Relaxed structures: PtZr3S6Se2

A uniaxial stress strained PtZr3S6Se2 along [0001]. Positive strain is tensile. Indices refer to the conventional cell of the ordered crystal (R-3m). The atoms and the rest of the lattice relaxed, so that the only stress is the imposed one.

PtZr3S6Se2 (R-3m), relaxed in HSE06 (VASP):
{"group": "R-3m", "cell": {"a": 7.498, "c": 17.243}, "sites": [["Pt", "3b", 0, 0, 0.5], ["S", "18h", 0.0262, 0.5131, 0.2464], ["Se", "6c", 0, 0, 0.2417], ["Zr", "9e", 0, 0.5, 0]]}

PtZr3S6Se2 (R-3m), -1.6% uniaxial strain along [0001], relaxed in HSE06 (VASP):
{"group": "R-3m", "cell": {"a": 7.524, "c": 16.966}, "sites": [["Pt", "3b", 0, 0, 0.5], ["S", "18h", 0.025, 0.5125, 0.2462], ["Se", "6c", 0, 0, 0.2408], ["Zr", "9e", 0, 0.5, 0]]}

PtZr3S6Se2 (R-3m), -1.6% uniaxial strain along [0001], relaxed in PBEsol (VASP):
{"group": "R-3m", "cell": {"a": 7.413, "c": 16.675}, "sites": [["Pt", "3b", 0, 0, 0.5], ["S", "18h", 0.0159, 0.5079, 0.2454], ["Se", "6c", 0, 0, 0.2381], ["Zr", "9e", 0, 0.5, 0]]}

PtZr3S6Se2 (R-3m), -1.6% uniaxial strain along [0001], relaxed in r2SCAN (VASP):
{"group": "R-3m", "cell": {"a": 7.539, "c": 16.996}, "sites": [["Pt", "3b", 0, 0, 0.5], ["S", "18h", 0.0229, 0.5115, 0.2464], ["Se", "6c", 0, 0, 0.2407], ["Zr", "9e", 0, 0.5, 0]]}

PtZr3S6Se2 (R-3m), -0.8% uniaxial strain along [0001], relaxed in HSE06 (VASP):
{"group": "R-3m", "cell": {"a": 7.511, "c": 17.104}, "sites": [["Pt", "3b", 0, 0, 0.5], ["S", "18h", 0.0256, 0.5128, 0.2463], ["Se", "6c", 0, 0, 0.2412], ["Zr", "9e", 0, 0.5, 0]]}

PtZr3S6Se2 (R-3m), -0.8% uniaxial strain along [0001], relaxed in PBEsol (VASP):
{"group": "R-3m", "cell": {"a": 7.399, "c": 16.811}, "sites": [["Pt", "3b", 0, 0, 0.5], ["S", "18h", 0.0164, 0.5082, 0.2454], ["Se", "6c", 0, 0, 0.2386], ["Zr", "9e", 0, 0.5, 0]]}

PtZr3S6Se2 (R-3m), -0.8% uniaxial strain along [0001], relaxed in r2SCAN (VASP):
{"group": "R-3m", "cell": {"a": 7.525, "c": 17.134}, "sites": [["Pt", "3b", 0, 0, 0.5], ["S", "18h", 0.0234, 0.5117, 0.2464], ["Se", "6c", 0, 0, 0.2411], ["Zr", "9e", 0, 0.5, 0]]}

PtZr3S6Se2 (R-3m), +0.8% uniaxial strain along [0001], relaxed in HSE06 (VASP):
{"group": "R-3m", "cell": {"a": 7.486, "c": 17.38}, "sites": [["Pt", "3b", 0, 0, 0.5], ["S", "18h", 0.0268, 0.5134, 0.2464], ["Se", "6c", 0, 0, 0.2422], ["Zr", "9e", 0, 0.5, 0]]}

PtZr3S6Se2 (R-3m), +0.8% uniaxial strain along [0001], relaxed in PBEsol (VASP):
{"group": "R-3m", "cell": {"a": 7.373, "c": 17.082}, "sites": [["Pt", "3b", 0, 0, 0.5], ["S", "18h", 0.0175, 0.5088, 0.2455], ["Se", "6c", 0, 0, 0.2394], ["Zr", "9e", 0, 0.5, 0]]}

PtZr3S6Se2 (R-3m), +0.8% uniaxial strain along [0001], relaxed in r2SCAN (VASP):
{"group": "R-3m", "cell": {"a": 7.5, "c": 17.41}, "sites": [["Pt", "3b", 0, 0, 0.5], ["S", "18h", 0.0246, 0.5123, 0.2466], ["Se", "6c", 0, 0, 0.242], ["Zr", "9e", 0, 0.5, 0]]}

PtZr3S6Se2 (R-3m), +1.6% uniaxial strain along [0001], relaxed in HSE06 (VASP):
{"group": "R-3m", "cell": {"a": 7.475, "c": 17.518}, "sites": [["Pt", "3b", 0, 0, 0.5], ["S", "18h", 0.0275, 0.5137, 0.2465], ["Se", "6c", 0, 0, 0.2427], ["Zr", "9e", 0, 0.5, 0]]}

PtZr3S6Se2 (R-3m), +1.6% uniaxial strain along [0001], relaxed in PBEsol (VASP):
{"group": "R-3m", "cell": {"a": 7.361, "c": 17.218}, "sites": [["Pt", "3b", 0, 0, 0.5], ["S", "18h", 0.0182, 0.5091, 0.2456], ["Se", "6c", 0, 0, 0.2399], ["Zr", "9e", 0, 0.5, 0]]}

PtZr3S6Se2 (R-3m), +1.6% uniaxial strain along [0001], relaxed in r2SCAN (VASP):
{"group": "R-3m", "cell": {"a": 7.488, "c": 17.549}, "sites": [["Pt", "3b", 0, 0, 0.5], ["S", "18h", 0.0252, 0.5126, 0.2466], ["Se", "6c", 0, 0, 0.2425], ["Zr", "9e", 0, 0.5, 0]]}

PtZr3S6Se2 (R-3m), +1.6% uniaxial strain along [0001], other dimensions held, relaxed in HSE06 (VASP):
{"group": "R-3m", "cell": {"a": 7.498, "c": 17.518}, "sites": [["Pt", "3b", 0, 0, 0.5], ["S", "18h", 0.0285, 0.5142, 0.2466], ["Se", "6c", 0, 0, 0.2429], ["Zr", "9e", 0, 0.5, 0]]}

PtZr3S6Se2 (R-3m), +1.6% uniaxial strain along [0001], other dimensions held, relaxed in PBEsol (VASP):
{"group": "R-3m", "cell": {"a": 7.385, "c": 17.218}, "sites": [["Pt", "3b", 0, 0, 0.5], ["S", "18h", 0.0194, 0.5097, 0.2457], ["Se", "6c", 0, 0, 0.2401], ["Zr", "9e", 0, 0.5, 0]]}

PtZr3S6Se2 (R-3m), +1.6% uniaxial strain along [0001], other dimensions held, relaxed in r2SCAN (VASP):
{"group": "R-3m", "cell": {"a": 7.512, "c": 17.549}, "sites": [["Pt", "3b", 0, 0, 0.5], ["S", "18h", 0.0263, 0.5131, 0.2467], ["Se", "6c", 0, 0, 0.2427], ["Zr", "9e", 0, 0.5, 0]]}
